In4AlBi2Sb3 (P1)

In4AlBi2Sb3 was built from In4GaSb5 (I-4; itself made from InSb by substitution) by replacing Ga by Al, then replacing 40% of the Sb by Bi in an ordered pattern.

The geometry is from r2SCAN (our DFT code, 500 eV cutoff). Values from PBEsol (our DFT code) follow a separate relaxation.

Computing times, on virtual CPUs of a shared Intel Xeon server
Method | k-points | One run
r2SCAN (our DFT code) | 6×6×6 | 4.1 min on 8 CPUs
r2SCAN (VASP) | 6×6×6 | not given
PBEsol (our DFT code) | 6×6×6 | 3.3 min on 6 CPUs
HSE06 (our DFT code) | 6×6×6 | 6.8 min on 16 CPUs
One run is the wall time to compute the 10-atom cell from scratch, at fixed geometry with those k-points, plus any analysis of its bands, orbitals and charges, which differs between methods.

Method | Formation energy (eV/atom) | Volume per atom (Å³)
r2SCAN | −0.174 | 35.18
PBEsol | −0.023 | 34.65

It has no band gap in r2SCAN. It has none in HSE06 either. r2SCAN+D3(BJ)-ATM in our DFT code has no result, as its electronic state failed the program's own checks.

The crystal is triclinic (P1). Its primitive cell in extended XYZ format, in Å:
10
Lattice="-5.1846 5.1848 3.2816 5.1811 -5.1846 3.2758 5.1748 5.1749 -3.2813" pbc="T T T"
Al -0.048 5.201 1.679
In 4.156 3.02 1.639
In 2.137 -1.063 1.671
In 3.052 6.26 -1.64
In 1.041 2.111 4.84
Sb 6.165 1.99 -0.09
Sb -1.008 3.199 3.193
Sb 3.191 0.97 3.36
Bi 1.978 4.187 0.093
Bi 0.016 0.006 -0.001